Trigonal Ga8N3As4Sb from first principles

The starting structure is that of GaAs (P6_3mc), with 3/8 of the As replaced by N and 1/8 of the As replaced by Sb in one ordered arrangement.

Method
We optimised the atoms and lattice with plane-wave r2SCAN in our DFT code, keeping the symmetry. For comparison we relaxed it with PBEsol (our DFT code) and the machine-learned potential PET-MAD-S 1.6.

Computing times, on virtual CPUs of a shared Intel Xeon server
Method | k-points | One run
r2SCAN (our DFT code) | 9×9×1 | 3 min on 1 CPU
r2SCAN (VASP) | 9×9×1 | not given
PBEsol (our DFT code) | 9×9×1 | 94 s on 1 CPU
MGGAC (VASP) | 9×9×1 | not given
HSE06 (our DFT code) | 9×9×1 | 3.6 min on 6 CPUs
PET-MAD-S 1.6 | n/a | under 1 s on 1 CPU
One run is the wall time to compute the 16-atom cell from scratch, at fixed geometry with those k-points, plus any analysis of its bands, orbitals and charges, which differs between methods.

The density of states is a broadened average over interpolated bands, and can be 20% or more from the value at the Fermi level itself.

Structure
data_Ga8N3As4Sb
_symmetry_space_group_name_H-M 'P3m1'
_symmetry_Int_Tables_number 156
_cell_length_a 3.749
_cell_length_b 3.749
_cell_length_c 24.873
_cell_angle_alpha 90
_cell_angle_beta 90
_cell_angle_gamma 120
loop_
_atom_site_label
_atom_site_fract_x
_atom_site_fract_y
_atom_site_fract_z
N1 0 0 0.0813
N2 0 0 0.6091
N3 0 0 0.8451
Ga1 0 0 0.2367
Ga2 0.3333 0.6667 0.1003
Ga3 0 0 0.532
Ga4 0.3333 0.6667 0.373
Ga5 0 0 0.7669
Ga6 0.3333 0.6667 0.6302
Ga7 0 0 0.0025
Ga8 0.3333 0.6667 0.8655
As1 0.3333 0.6667 0.1996
As2 0 0 0.3356
As3 0.3333 0.6667 0.7278
As4 0.3333 0.6667 0.9638
Sb1 0.3333 0.6667 0.4788

Properties
Property | Method and value
Formation energy (eV/atom) | r2SCAN gives −0.104, PBEsol gives −0.031, PET-MAD-S 1.6 gives −0.112
Bulk modulus (GPa) | PBEsol gives 81, PET-MAD-S 1.6 gives 82
Density of states within 0.4 eV of E_F (states/eV per atom) | r2SCAN gives 0.09, PBEsol gives 0.14
Shear modulus (GPa) | PBEsol gives 36, PET-MAD-S 1.6 gives 37

Stability
At 0 K, PBEsol finds no imaginary vibration at the zone centre.